Relaxed structures: In2GaAlSb4

A uniaxial stress strained In2GaAlSb4 along [11-20]. Positive strain is tensile. The atoms and the rest of the lattice relaxed, so that the only stress is the imposed one.

In2GaAlSb4 (R3m), relaxed in PBE (VASP):
{"group": "R3m", "cell": {"a": 4.546, "c": 44.589}, "sites": [["Al", "3a", 0, 0, 0.4999], ["Ga", "3a", 0, 0, 0.9999], ["In", "3a", 0, 0, 0.2503], ["In", "3a", 0, 0, 0.7502], ["Sb", "3a", 0, 0, 0.0603], ["Sb", "3a", 0, 0, 0.3145], ["Sb", "3a", 0, 0, 0.5602], ["Sb", "3a", 0, 0, 0.8146]]}

In2GaAlSb4 (R3m), relaxed in LDA (CP2K):
{"group": "R3m", "cell": {"a": 4.435, "c": 43.493}, "sites": [["Al", "3a", 0, 0, 0.4998], ["Ga", "3a", 0, 0, 0.9998], ["In", "3a", 0, 0, 0.2505], ["In", "3a", 0, 0, 0.7502], ["Sb", "3a", 0, 0, 0.0602], ["Sb", "3a", 0, 0, 0.3147], ["Sb", "3a", 0, 0, 0.5604], ["Sb", "3a", 0, 0, 0.8145]]}

In2GaAlSb4 (R3m), -0.5% uniaxial strain along [11-20], relaxed in PBE (VASP):
{"group": "Cm", "cell": {"a": 7.889, "b": 4.525, "c": 15.1, "beta": 99.93}, "sites": [["Al", "2a", 0.4999, 0, 0.5004], ["Ga", "2a", 0.4998, 0.5, 0.0003], ["In", "2a", 0.2492, 0.5, 0.2489], ["In", "2a", 0.2494, 0, 0.7491], ["Sb", "2a", 0.1856, 0, 0.5562], ["Sb", "2a", 0.1857, 0.5, 0.0564], ["Sb", "2a", 0.4401, 0, 0.3193], ["Sb", "2a", 0.4403, 0.5, 0.8193]]}

In2GaAlSb4 (R3m), -0.5% uniaxial strain along [11-20], relaxed in LDA (CP2K):
{"group": "Cm", "cell": {"a": 7.696, "b": 4.413, "c": 14.73, "beta": 99.91}, "sites": [["Al", "2a", 0.5, 0, 0.5006], ["Ga", "2a", 0.4998, 0.5, 0.0004], ["In", "2a", 0.249, 0.5, 0.2483], ["In", "2a", 0.2495, 0, 0.7494], ["Sb", "2a", 0.1855, 0.5, 0.0561], ["Sb", "2a", 0.1858, 0, 0.5566], ["Sb", "2a", 0.44, 0, 0.319], ["Sb", "2a", 0.4403, 0.5, 0.8196]]}

In2GaAlSb4 (R3m), -1% uniaxial strain along [11-20], relaxed in PBE (VASP):
{"group": "Cm", "cell": {"a": 7.902, "b": 4.502, "c": 15.108, "beta": 99.83}, "sites": [["Al", "2a", 0.4997, 0, 0.5003], ["Ga", "2a", 0.4996, 0.5, 0.0003], ["In", "2a", 0.2488, 0.5, 0.2488], ["In", "2a", 0.249, 0, 0.749], ["Sb", "2a", 0.1859, 0, 0.5562], ["Sb", "2a", 0.1859, 0.5, 0.0565], ["Sb", "2a", 0.4404, 0, 0.3195], ["Sb", "2a", 0.4406, 0.5, 0.8195]]}

In2GaAlSb4 (R3m), -1% uniaxial strain along [11-20], relaxed in LDA (CP2K):
{"group": "Cm", "cell": {"a": 7.71, "b": 4.391, "c": 14.74, "beta": 99.81}, "sites": [["Al", "2a", 0.4998, 0, 0.5005], ["Ga", "2a", 0.4996, 0.5, 0.0004], ["In", "2a", 0.2486, 0.5, 0.2482], ["In", "2a", 0.2492, 0, 0.7493], ["Sb", "2a", 0.1857, 0.5, 0.0561], ["Sb", "2a", 0.1861, 0, 0.5567], ["Sb", "2a", 0.4403, 0, 0.3191], ["Sb", "2a", 0.4407, 0.5, 0.8198]]}

In2GaAlSb4 (R3m), -1.5% uniaxial strain along [11-20], relaxed in PBE (VASP):
{"group": "Cm", "cell": {"a": 7.915, "b": 4.479, "c": 15.117, "beta": 99.73}, "sites": [["Al", "2a", 0.4994, 0, 0.5002], ["Ga", "2a", 0.4994, 0.5, 0.0002], ["In", "2a", 0.2484, 0.5, 0.2486], ["In", "2a", 0.2487, 0, 0.7489], ["Sb", "2a", 0.1861, 0.5, 0.0565], ["Sb", "2a", 0.1862, 0, 0.5563], ["Sb", "2a", 0.4407, 0, 0.3196], ["Sb", "2a", 0.441, 0.5, 0.8196]]}

In2GaAlSb4 (R3m), -1.5% uniaxial strain along [11-20], relaxed in r2SCAN (VASP):
{"group": "Cm", "cell": {"a": 7.825, "b": 4.428, "c": 14.952, "beta": 99.7}, "sites": [["Al", "2a", 0.0003, 0.5, 0.5004], ["Ga", "2a", 0.498, 0.5, 0], ["In", "2a", 0.2487, 0.5, 0.2483], ["In", "2a", 0.249, 0, 0.7492], ["Sb", "2a", 0.1848, 0.5, 0.0563], ["Sb", "2a", 0.1871, 0, 0.5568], ["Sb", "2a", 0.441, 0, 0.3193], ["Sb", "2a", 0.441, 0.5, 0.8198]]}

In2GaAlSb4 (R3m), -1.5% uniaxial strain along [11-20], relaxed in LDA (CP2K):
{"group": "Cm", "cell": {"a": 7.723, "b": 4.369, "c": 14.749, "beta": 99.71}, "sites": [["Al", "2a", 0.4996, 0, 0.5004], ["Ga", "2a", 0.4994, 0.5, 0.0003], ["In", "2a", 0.2481, 0.5, 0.248], ["In", "2a", 0.2488, 0, 0.7491], ["Sb", "2a", 0.186, 0.5, 0.0562], ["Sb", "2a", 0.1865, 0, 0.5567], ["Sb", "2a", 0.4406, 0, 0.3192], ["Sb", "2a", 0.4411, 0.5, 0.8199]]}

In2GaAlSb4 (R3m), -1.5% uniaxial strain along [11-20], other dimensions held, relaxed in PBE (VASP):
{"group": "Cm", "cell": {"a": 7.877, "b": 4.479, "c": 15.094, "beta": 100.02}, "sites": [["Al", "2a", 0.4995, 0, 0.5003], ["Ga", "2a", 0.4995, 0.5, 0.0003], ["In", "2a", 0.2484, 0.5, 0.2485], ["In", "2a", 0.2486, 0, 0.7489], ["Sb", "2a", 0.1862, 0.5, 0.0565], ["Sb", "2a", 0.1862, 0, 0.5563], ["Sb", "2a", 0.4407, 0, 0.3196], ["Sb", "2a", 0.4409, 0.5, 0.8196]]}

In2GaAlSb4 (R3m), -1.5% uniaxial strain along [11-20], other dimensions held, relaxed in LDA (CP2K):
{"group": "Cm", "cell": {"a": 7.682, "b": 4.369, "c": 14.722, "beta": 100.02}, "sites": [["Al", "2a", 0.4998, 0, 0.5005], ["Ga", "2a", 0.4995, 0.5, 0.0004], ["In", "2a", 0.2482, 0.5, 0.248], ["In", "2a", 0.2486, 0, 0.7491], ["Sb", "2a", 0.186, 0.5, 0.0562], ["Sb", "2a", 0.1865, 0, 0.5567], ["Sb", "2a", 0.4406, 0, 0.3193], ["Sb", "2a", 0.4408, 0.5, 0.8199]]}
